Relaxed structures: In3Al3As4Sb2

One point defect at a time was put into In3Al3As4Sb2: Sb-on-In antisite (next to 3 As and 1 Sb); Sb vacancy (next to 4 Al); Sb interstitial. The perfect cell has 36 atoms. Its lattice was held, and the atoms relaxed.

In3Al3As4Sb2 (Cm), relaxed in rev-vdW-DF2 (CP2K):
{"group": "Cm", "cell": {"a": 16.039, "b": 4.306, "c": 10.34, "beta": 105.9}, "sites": [["Al", "2a", 0.0503, 0, 0.6209], ["Al", "2a", 0.2237, 0.5, 0.9476], ["Al", "2a", 0.2816, 0.5, 0.5546], ["As", "2a", 0.1047, 0.5, 0.0612], ["As", "2a", 0.2668, 0, 0.421], ["As", "2a", 0.3099, 0, 0.0055], ["As", "2a", 0.4268, 0.5, 0.726], ["In", "2a", 0.1205, 0, 0.2199], ["In", "2a", 0.3777, 0, 0.2711], ["In", "2a", 0.4427, 0, 0.8879], ["Sb", "2a", 0.1537, 0.5, 0.6823], ["Sb", "2a", 0.4895, 0.5, 0.354]]}

A neutral Sb-on-In antisite (next to 3 As and 1 Sb) in In3Al3As4Sb2 (Cm), 36-atom cell, relaxed in r2SCAN (our DFT code):
36
Lattice="-7.9326 -6.3895 0.0096 7.9326 -6.3895 -0.0096 -2.7725 0 9.8317" pbc="T T T"
As 4.842 -8.519 0.091
As -3.03 -6.402 0.061
As 4.903 -4.247 0.051
As 1.439 -10.802 0.502
As 1.439 -6.237 0.502
As 1.461 -2.13 0.596
Sb 1.416 -8.519 2.09
In -6.652 -6.429 2.188
In 1.281 -4.22 2.178
In -2.649 -10.657 2.657
In -2.649 -6.382 2.657
In -2.694 -2.13 2.711
Sb -1.108 -8.519 3.465
Sb 6.778 -6.396 3.492
Sb -1.154 -4.253 3.502
As -4.843 -6.396 4.119
As 3.089 -4.253 4.109
As 3.135 -8.519 4.283
Al -4.992 -8.519 5.439
Al 2.938 -6.363 5.471
Al -4.994 -4.286 5.481
Al -0.879 -8.519 6.105
Al -8.862 -6.396 6.137
Al -0.929 -4.253 6.128
Sb 0.552 -10.663 6.706
Sb 0.552 -6.375 6.706
Sb 0.557 -2.13 6.707
As -3.154 -8.519 7.114
As 4.746 -6.402 7.144
As -3.187 -4.247 7.154
In -3.409 -10.656 8.682
In -3.409 -6.383 8.682
In -3.424 -2.13 8.755
Al -7.027 -8.519 9.334
Al 0.905 -6.359 9.315
Al -7.028 -4.29 9.325

A neutral Sb-on-In antisite (next to 3 As and 1 Sb) in In3Al3As4Sb2 (Cm), 36-atom cell, relaxed in PBEsol (our DFT code):
36
Lattice="-7.9055 -6.3732 0.0095 7.9055 -6.3732 -0.0095 -2.763 0 9.7996" pbc="T T T"
As 4.818 -8.498 0.094
As -3.02 -6.387 0.062
As 4.886 -4.235 0.052
As 1.428 -10.773 0.506
As 1.428 -6.223 0.506
As 1.444 -2.124 0.593
Sb 1.422 -8.498 2.074
In -6.631 -6.416 2.184
In 1.275 -4.206 2.175
In -2.627 -10.628 2.645
In -2.627 -6.367 2.645
In -2.682 -2.124 2.7
Sb -1.092 -8.498 3.45
Sb 6.755 -6.382 3.489
Sb -1.151 -4.24 3.499
As -4.818 -6.384 4.095
As 3.088 -4.238 4.086
As 3.119 -8.498 4.256
Al -4.971 -8.498 5.416
Al 2.926 -6.339 5.443
Al -4.979 -4.283 5.452
Al -0.869 -8.498 6.085
Al -8.834 -6.382 6.129
Al -0.929 -4.24 6.119
Sb 0.553 -10.639 6.681
Sb 0.553 -6.357 6.681
Sb 0.561 -2.124 6.683
As -3.142 -8.498 7.093
As 4.719 -6.39 7.129
As -3.186 -4.232 7.138
In -3.402 -10.626 8.653
In -3.402 -6.37 8.653
In -3.425 -2.124 8.733
Al -7.006 -8.498 9.305
Al 0.904 -6.342 9.286
Al -7.001 -4.28 9.296

A neutral Sb-on-In antisite (next to 3 As and 1 Sb) in In3Al3As4Sb2 (Cm), 36-atom cell, relaxed in rev-vdW-DF2 (CP2K):
36
Lattice="-8.0194 -6.4585 0.0172 8.0194 -6.4585 -0.0172 -2.8122 0 9.9506" pbc="T T T"
As 4.955 -4.292 0.044
As 4.901 -8.611 0.068
As -3.065 -6.472 0.061
As 1.478 -10.913 0.51
As 1.478 -6.31 0.51
As 1.489 -2.153 0.602
Sb 1.404 -8.611 2.13
In -6.722 -6.497 2.225
In 1.297 -4.267 2.208
In -2.697 -10.775 2.694
In -2.697 -6.448 2.694
In -2.719 -2.153 2.727
Sb -1.16 -8.611 3.531
Sb 6.848 -6.463 3.526
Sb -1.172 -4.301 3.543
As -4.905 -6.466 4.189
As 3.115 -4.298 4.172
As 3.173 -8.611 4.319
Al -5.057 -8.611 5.519
Al 2.956 -6.432 5.534
Al -5.063 -4.332 5.551
Al -0.898 -8.611 6.188
Al -8.961 -6.465 6.212
Al -0.941 -4.299 6.194
Sb 0.548 -10.778 6.785
Sb 0.548 -6.445 6.785
Sb 0.552 -2.153 6.789
As -3.196 -8.611 7.202
As 4.795 -6.472 7.212
As -3.225 -4.292 7.229
In -3.45 -10.772 8.79
In -3.45 -6.451 8.79
In -3.459 -2.153 8.856
Al -7.111 -8.611 9.446
Al 0.917 -6.429 9.415
Al -7.102 -4.336 9.433

A neutral Sb vacancy (next to 4 Al) in In3Al3As4Sb2 (Cm), 36-atom cell, relaxed in r2SCAN (our DFT code):
35
Lattice="-7.9326 -6.3895 0.0096 7.9326 -6.3895 -0.0096 -2.7725 0 9.8317" pbc="T T T"
As -3.126 -6.389 0.087
As 1.425 -6.389 0.538
As 1.438 -10.638 0.625
As 1.438 -2.141 0.625
In 1.221 -8.48 2.146
In 1.221 -4.299 2.146
In -6.693 -6.389 2.186
In -2.667 -10.581 2.635
In -2.667 -2.198 2.635
In -2.706 -6.389 2.691
Sb 6.699 -6.389 3.496
Sb -1.141 -8.457 3.627
Sb -1.141 -4.322 3.627
As 3.05 -8.547 4.091
As 3.05 -4.231 4.091
As -4.922 -6.389 4.155
Al 3.625 -6.389 5.089
Al -5.005 -8.513 5.5
Al -5.005 -4.266 5.5
Al -8.781 -6.389 6.14
Al -0.802 -8.033 6.289
Al -0.802 -4.746 6.289
Sb 0.507 -10.471 6.688
Sb 0.507 -2.308 6.688
As -3.138 -8.464 7.141
As -3.138 -4.314 7.141
As 4.834 -6.389 7.193
In -3.381 -10.589 8.713
In -3.381 -2.19 8.713
In -3.506 -6.389 8.753
Al 0.788 -6.389 9.118
Al -7.059 -8.538 9.311
Al -7.059 -4.241 9.311
As 2.087 -8.484 9.808
As 2.087 -4.294 9.808

A neutral Sb vacancy (next to 4 Al) in In3Al3As4Sb2 (Cm), 36-atom cell, relaxed in PBEsol (our DFT code):
35
Lattice="-7.9055 -6.3732 0.0095 7.9055 -6.3732 -0.0095 -2.763 0 9.7996" pbc="T T T"
As -3.127 -6.373 0.101
As 1.403 -6.373 0.526
As 1.412 -10.61 0.629
As 1.412 -2.137 0.629
In 1.203 -8.451 2.139
In 1.203 -4.296 2.139
In -6.697 -6.373 2.184
In -2.672 -10.528 2.614
In -2.672 -2.218 2.614
In -2.694 -6.373 2.697
Sb 6.628 -6.373 3.503
Sb -1.132 -8.433 3.652
Sb -1.132 -4.314 3.652
As 3.033 -8.529 4.069
As -4.923 -6.373 4.137
As 3.033 -4.217 4.069
Al 3.771 -6.373 4.988
Al -4.976 -8.493 5.478
Al -4.976 -4.253 5.478
Al -8.736 -6.373 6.142
Al -0.762 -7.968 6.313
Al -0.762 -4.779 6.313
Sb 0.511 -10.428 6.657
Sb 0.511 -2.318 6.657
As -3.11 -8.435 7.119
As -3.11 -4.311 7.119
As 4.826 -6.373 7.185
In -3.377 -10.555 8.68
In -3.517 -6.373 8.727
In -3.377 -2.191 8.68
Al 0.754 -6.373 9.029
Al -7.043 -8.516 9.28
Al -7.043 -4.23 9.28
As 2.069 -8.456 9.761
As 2.069 -4.29 9.761

A neutral Sb vacancy (next to 4 Al) in In3Al3As4Sb2 (Cm), 36-atom cell, relaxed in rev-vdW-DF2 (CP2K):
35
Lattice="-8.0194 -6.4585 0.0172 8.0194 -6.4585 -0.0172 -2.8122 0 9.9506" pbc="T T T"
As -3.162 -6.459 0.079
As 1.449 -6.459 0.522
As 1.476 -10.757 0.625
As 1.476 -2.16 0.625
In 1.217 -8.571 2.154
In -6.738 -6.459 2.222
In 1.217 -4.346 2.154
In -2.724 -10.726 2.69
In -2.716 -6.459 2.714
In -2.724 -2.191 2.69
Sb 6.802 -6.459 3.515
Sb -1.163 -8.566 3.675
Sb -1.163 -4.351 3.675
As 3.048 -8.635 4.156
As -4.951 -6.459 4.216
As 3.048 -4.282 4.156
Al 3.496 -6.459 5.24
Al -5.062 -8.597 5.581
Al -5.062 -4.32 5.581
Al -8.899 -6.459 6.202
Al -0.777 -8.088 6.361
Al -0.777 -4.829 6.361
Sb 0.506 -10.589 6.762
Sb 0.506 -2.328 6.762
As -3.151 -8.561 7.211
As -3.151 -4.356 7.211
As 4.87 -6.459 7.274
In -3.421 -10.696 8.828
In -3.559 -6.459 8.838
In -3.421 -2.221 8.828
Al 0.803 -6.459 9.212
Al -7.137 -8.63 9.412
Al -7.137 -4.287 9.412
As 2.1 -8.582 9.927
As 2.1 -4.335 9.927

A neutral Sb interstitial in In3Al3As4Sb2 (Cm), 36-atom cell, relaxed in r2SCAN (our DFT code):
37
Lattice="-7.9326 -6.3895 0.0096 7.9326 -6.3895 -0.0096 -2.7725 0 9.8317" pbc="T T T"
As -3.01 -6.341 0.157
As 4.868 -4.196 0.163
As 1.518 -10.486 0.506
As 1.472 -6.335 0.655
As 1.499 -2.128 0.66
Sb 6.628 -6.293 1.91
In -6.352 -6.24 1.999
In 1.298 -8.467 2.192
In 1.269 -4.232 2.24
In -2.83 -2.176 2.585
In -2.652 -6.353 2.775
In -2.741 -10.592 2.863
Sb -1.122 -8.502 3.557
Sb -1.166 -4.157 3.626
Sb -0.103 -1.246 4.082
As 3.051 -8.447 4.178
As -4.869 -6.316 4.192
As 2.997 -4.213 4.24
Al -5.094 -8.456 5.537
Al 2.917 -6.345 5.521
Al -4.986 -4.198 5.495
Al -0.935 -8.515 6.185
Al -8.863 -6.507 6.297
Al -0.917 -4.245 6.276
Sb 0.505 -10.7 6.619
Sb 0.541 -6.398 6.782
Sb 0.605 -2.19 7.024
As -3.203 -8.477 7.172
As 4.729 -6.353 7.206
As -3.199 -4.219 7.224
In -3.448 -10.593 8.778
In -3.375 -6.37 8.774
In -3.384 -2.077 8.812
Al -7.02 -4.294 9.221
Al 0.923 -6.353 9.39
Al -6.962 -8.489 9.558
As 2.057 -8.599 9.782

A neutral Sb interstitial in In3Al3As4Sb2 (Cm), 36-atom cell, relaxed in PBEsol (our DFT code):
37
Lattice="-7.9055 -6.3732 0.0095 7.9055 -6.3732 -0.0095 -2.763 0 9.7996" pbc="T T T"
As -3.001 -6.322 0.162
As 4.866 -4.201 0.205
As 1.503 -10.413 0.468
As 1.458 -6.313 0.642
As 1.486 -2.113 0.669
Sb 6.644 -6.299 1.857
In -6.291 -6.176 1.948
In 1.287 -8.429 2.185
In 1.263 -4.225 2.231
In -2.803 -2.166 2.598
In -2.66 -6.328 2.774
In -2.682 -10.605 2.904
Sb -1.12 -8.464 3.557
Sb -1.156 -4.149 3.638
Sb -0.022 -1.288 4.038
As 3.037 -8.418 4.158
As -4.883 -6.294 4.176
As 2.989 -4.211 4.217
Al -5.117 -8.44 5.497
Al 2.892 -6.329 5.507
Al -4.975 -4.175 5.474
Al -0.944 -8.491 6.184
Al -8.841 -6.508 6.226
Al -0.919 -4.234 6.282
Sb 0.489 -10.683 6.567
Sb 0.538 -6.385 6.779
Sb 0.591 -2.182 7.023
As -3.225 -8.456 7.137
As 4.711 -6.339 7.177
As -3.207 -4.202 7.216
In -3.454 -10.567 8.736
In -3.373 -6.36 8.74
In -3.373 -2.059 8.793
Al -6.994 -4.288 9.162
Al 0.939 -6.343 9.38
Al -6.927 -8.474 9.557
As 2.055 -8.586 9.767

A neutral Sb interstitial in In3Al3As4Sb2 (Cm), 36-atom cell, relaxed in rev-vdW-DF2 (CP2K):
37
Lattice="-8.0194 -6.4585 0.0172 8.0194 -6.4585 -0.0172 -2.8122 0 9.9506" pbc="T T T"
As -3.053 -6.41 0.153
As 4.912 -4.243 0.187
As 1.534 -10.56 0.475
As 1.493 -6.394 0.658
As 1.522 -2.131 0.68
Sb 6.719 -6.379 1.862
In -6.387 -6.253 2.012
In 1.32 -8.547 2.224
In 1.285 -4.273 2.271
In -2.861 -2.208 2.637
In -2.705 -6.431 2.809
In -2.744 -10.759 2.947
Sb -1.137 -8.598 3.599
Sb -1.181 -4.224 3.683
Sb -0.068 -1.267 4.097
As 3.08 -8.537 4.244
As -4.942 -6.39 4.27
As 3.026 -4.265 4.304
Al -5.172 -8.56 5.626
Al 2.937 -6.413 5.599
Al -5.054 -4.242 5.576
Al -0.946 -8.606 6.253
Al -8.974 -6.581 6.329
Al -0.93 -4.295 6.36
Sb 0.493 -10.821 6.687
Sb 0.539 -6.47 6.871
Sb 0.586 -2.209 7.121
As -3.243 -8.563 7.245
As 4.78 -6.423 7.279
As -3.242 -4.261 7.313
In -3.519 -10.7 8.868
In -3.425 -6.44 8.88
In -3.433 -2.096 8.927
Al -7.106 -4.343 9.313
Al 0.924 -6.418 9.498
Al -7.049 -8.582 9.685
As 2.061 -8.696 9.904
